Relaxed structures: TeSe2

Sheets with different numbers of (100) layers were taken from layered TeSe2, stacked as in the bulk. Indices refer to the conventional cell of the ordered crystal (C2). On the hexagonal axes of the simpler crystal in which Se and Te aren't told apart, (100) is of the type {10-10}. Each sheet stands free in vacuum, and its atoms and in-plane lattice relaxed.

TeSe2 (C2), relaxed in HSE06+D3 (VASP):
{"group": "C2", "cell": {"a": 8.019, "b": 4.377, "c": 5.208, "beta": 91.43}, "sites": [["Se", "4c", 0.1091, 0.6316, 0.6592], ["Te", "2a", 0, 0.9982, 0]]}

TeSe2 (C2), relaxed in r2SCAN+D3(BJ)+SOC (our DFT code):
{"group": "C2", "cell": {"a": 7.635, "b": 4.28, "c": 5.337, "beta": 91.07}, "sites": [["Se", "4c", 0.1148, 0.6269, 0.6593], ["Te", "2a", 0, 0.0076, 0]]}

TeSe2 (C2), relaxed in SCAN+rVV10 (VASP) (doubtful: it relaxed to a cell whose proportions differ from the given one's by over 8%):
{"group": "C2", "cell": {"a": 7.669, "b": 4.159, "c": 5.348, "beta": 91.54}, "sites": [["Se", "4c", 0.1147, 0.6203, 0.6607], ["Te", "2a", 0, 0.0208, 0]]}

A sheet of TeSe2 (C2), 1 layer, relaxed in HSE06+D3 (VASP):
3
Lattice="5.1165 0 0 0 4.2542 0 0 0 14.8266" pbc="T T F"
Se 3.328 2.322 6.524
Te 0 0.722 7.413
Se 1.788 2.322 8.302

A sheet of TeSe2 (C2), 1 layer, relaxed in rVV10 (our DFT code):
3
Lattice="5.2453 0 0 0 4.0743 0 0 0 14.8266" pbc="T T F"
Se 3.406 2.305 6.495
Te 0 0.53 7.413
Se 1.839 2.305 8.332

A sheet of TeSe2 (C2), 1 layer, relaxed in r2SCAN+D3(BJ) (our DFT code):
3
Lattice="5.1658 0 0 0 4.117 0 0 0 14.8266" pbc="T T F"
Se 3.354 2.28 6.517
Te 0 0.633 7.413
Se 1.812 2.28 8.31

A sheet of TeSe2 (C2), 1 layer, relaxed in r2SCAN+D3(BJ)+SOC (our DFT code):
3
Lattice="5.1711 0 0 0 4.1307 0 0 0 14.8266" pbc="T T F"
Se 3.355 2.286 6.516
Te 0 0.639 7.413
Se 1.816 2.286 8.31

A sheet of TeSe2 (C2), 1 layer, relaxed in SCAN+rVV10 (VASP) (doubtful: it relaxed to a cell whose proportions differ from the given one's by over 8%):
3
Lattice="5.139 0 0 0 3.9334 0 0 0 14.8266" pbc="T T F"
Se 3.328 2.276 6.509
Te 0 0.41 7.413
Se 1.811 2.276 8.318

A sheet of TeSe2 (C2), 2 layers, relaxed in HSE06+D3 (VASP):
6
Lattice="5.1451 0 0 0 4.3207 0 0 0 18.5872" pbc="T T F"
Se 3.297 2.335 6.307
Te 5.094 0.752 7.2
Se 1.734 2.364 8.078
Se 3.481 0.203 10.509
Te 0.121 2.912 11.387
Se 1.918 0.174 12.281

A sheet of TeSe2 (C2), 2 layers, relaxed in rVV10 (our DFT code):
6
Lattice="5.3463 0 0 0 4.1726 0 0 0 18.5872" pbc="T T F"
Se 3.423 2.308 6.437
Te 5.289 0.612 7.335
Se 1.789 2.343 8.274
Se 3.629 0.257 10.313
Te 0.129 2.698 11.252
Se 1.996 0.222 12.15

A sheet of TeSe2 (C2), 2 layers, relaxed in r2SCAN+D3(BJ) (our DFT code):
6
Lattice="5.2263 0 0 0 4.1885 0 0 0 18.5872" pbc="T T F"
Se 3.346 2.286 6.401
Te 5.177 0.677 7.29
Se 1.762 2.321 8.187
Se 3.535 0.226 10.401
Te 0.12 2.771 11.297
Se 1.951 0.192 12.186

A sheet of TeSe2 (C2), 2 layers, relaxed in r2SCAN+D3(BJ)+SOC (our DFT code):
6
Lattice="5.2343 0 0 0 4.1977 0 0 0 18.5872" pbc="T T F"
Se 3.351 2.29 6.403
Te 5.187 0.68 7.292
Se 1.768 2.325 8.189
Se 3.537 0.226 10.398
Te 0.119 2.779 11.295
Se 1.954 0.191 12.184

A sheet of TeSe2 (C2), 2 layers, relaxed in SCAN+rVV10 (VASP):
6
Lattice="5.2136 0 0 0 4.0383 0 0 0 18.5872" pbc="T T F"
Se 3.322 2.263 6.371
Te 5.15 0.55 7.268
Se 1.748 2.281 8.163
Se 3.536 0.262 10.424
Te 0.134 2.569 11.319
Se 1.962 0.243 12.216

A sheet of TeSe2 (C2), 3 layers, relaxed in HSE06+D3 (VASP):
9
Lattice="5.1628 0 0 0 4.3383 0 0 0 22.3478" pbc="T T F"
Se 3.295 2.755 6.148
Te 5.097 4.333 7.033
Se 1.721 2.726 7.913
Se 3.443 0.563 10.291
Te 0.07 2.171 11.174
Se 1.859 0.563 12.057
Se 3.581 2.726 14.434
Te 0.205 4.333 15.315
Se 2.007 2.755 16.2

A sheet of TeSe2 (C2), 3 layers, relaxed in rVV10 (our DFT code):
9
Lattice="5.3854 0 0 0 4.2039 0 0 0 22.3478" pbc="T T F"
Se 3.442 2.623 6.422
Te 5.312 0.097 7.305
Se 1.783 2.588 8.245
Se 3.6 0.491 10.247
Te 0.073 2.21 11.174
Se 1.932 0.491 12.101
Se 3.748 2.588 14.103
Te 0.219 0.097 15.043
Se 2.089 2.623 15.926

A sheet of TeSe2 (C2), 3 layers, relaxed in r2SCAN+D3(BJ) (our DFT code):
9
Lattice="5.259 0 0 0 4.22 0 0 0 22.3478" pbc="T T F"
Se 3.36 2.661 6.354
Te 5.198 0.038 7.229
Se 1.756 2.626 8.128
Se 3.51 0.524 10.283
Te 0.071 2.161 11.174
Se 1.891 0.524 12.065
Se 3.646 2.626 14.22
Te 0.203 0.038 15.119
Se 2.042 2.661 15.994

A sheet of TeSe2 (C2), 3 layers, relaxed in r2SCAN+D3(BJ)+SOC (our DFT code):
9
Lattice="5.2655 0 0 0 4.2259 0 0 0 22.3478" pbc="T T F"
Se 3.363 2.664 6.355
Te 5.205 0.039 7.23
Se 1.76 2.629 8.129
Se 3.513 0.525 10.284
Te 0.071 2.165 11.174
Se 1.896 0.525 12.064
Se 3.648 2.629 14.219
Te 0.203 0.039 15.118
Se 2.046 2.664 15.993

A sheet of TeSe2 (C2), 3 layers, relaxed in SCAN+rVV10 (VASP):
9
Lattice="5.2527 0 0 0 4.0726 0 0 0 22.3478" pbc="T T F"
Se 3.311 2.516 6.295
Te 5.147 0.126 7.177
Se 1.714 2.495 8.072
Se 3.498 0.467 10.276
Te 0.071 2.169 11.174
Se 1.897 0.467 12.071
Se 3.681 2.495 14.276
Te 0.248 0.126 15.171
Se 2.085 2.516 16.053

A sheet of TeSe2 (C2), 5 layers, relaxed in HSE06+D3 (VASP):
15
Lattice="5.1779 0 0 0 4.354 0 0 0 29.869" pbc="T T F"
Se 3.267 2.77 5.855
Te 5.073 4.345 6.736
Se 1.686 2.739 7.615
Se 3.411 0.569 9.975
Te 0.026 2.174 10.851
Se 1.816 0.569 11.735
Se 3.527 2.744 14.055
Te 0.14 4.35 14.934
Se 1.931 2.744 15.814
Se 3.642 0.569 18.134
Te 0.255 2.174 19.018
Se 2.048 0.569 19.894
Se 3.773 2.739 22.254
Te 0.385 4.345 23.133
Se 2.191 2.77 24.014

A sheet of TeSe2 (C2), 5 layers, relaxed in rVV10 (our DFT code):
15
Lattice="5.4191 0 0 0 4.2294 0 0 0 29.869" pbc="T T F"
Se 3.466 2.648 6.414
Te 5.341 0.086 7.285
Se 1.786 2.61 8.225
Se 3.609 0.501 10.199
Te 0.05 2.212 11.116
Se 1.914 0.503 12.041
Se 3.706 2.616 14.013
Te 0.147 0.095 14.934
Se 2.007 2.616 15.856
Se 3.799 0.503 17.828
Te 0.244 2.212 18.753
Se 2.104 0.501 19.67
Se 3.927 2.61 21.644
Te 0.372 0.086 22.584
Se 2.248 2.648 23.455

A sheet of TeSe2 (C2), 5 layers, relaxed in r2SCAN+D3(BJ) (our DFT code):
15
Lattice="5.2859 0 0 0 4.2457 0 0 0 29.869" pbc="T T F"
Se 3.383 2.685 6.288
Te 5.227 0.028 7.155
Se 1.762 2.646 8.053
Se 3.516 0.532 10.175
Te 0.053 2.165 11.056
Se 1.876 0.534 11.945
Se 3.608 2.656 14.049
Te 0.143 0.043 14.934
Se 1.965 2.656 15.82
Se 3.697 0.534 17.924
Te 0.234 2.165 18.813
Se 2.056 0.532 19.694
Se 3.81 2.646 21.816
Te 0.346 0.028 22.714
Se 2.189 2.685 23.58

A sheet of TeSe2 (C2), 5 layers, relaxed in r2SCAN+D3(BJ)+SOC (our DFT code):
15
Lattice="5.2937 0 0 0 4.2501 0 0 0 29.869" pbc="T T F"
Se 3.374 2.686 6.287
Te 5.223 0.027 7.154
Se 1.756 2.648 8.053
Se 3.512 0.532 10.174
Te 0.046 2.168 11.055
Se 1.874 0.535 11.944
Se 3.611 2.66 14.05
Te 0.144 0.043 14.934
Se 1.97 2.66 15.819
Se 3.706 0.535 17.925
Te 0.241 2.168 18.814
Se 2.069 0.532 19.695
Se 3.825 2.648 21.816
Te 0.358 0.027 22.715
Se 2.207 2.686 23.582

A sheet of TeSe2 (C2), 5 layers, relaxed in SCAN+rVV10 (VASP):
15
Lattice="5.2812 0 0 0 4.0946 0 0 0 29.869" pbc="T T F"
Se 3.231 2.541 6.137
Te 5.074 0.111 7.012
Se 1.62 2.517 7.907
Se 3.427 0.475 10.078
Te 5.259 2.162 10.969
Se 1.809 0.477 11.866
Se 3.594 2.524 14.041
Te 0.143 0.114 14.934
Se 1.974 2.524 15.828
Se 3.758 0.477 18.003
Te 0.309 2.162 18.9
Se 2.14 0.475 19.791
Se 3.948 2.517 21.962
Te 0.493 0.111 22.857
Se 2.337 2.541 23.732
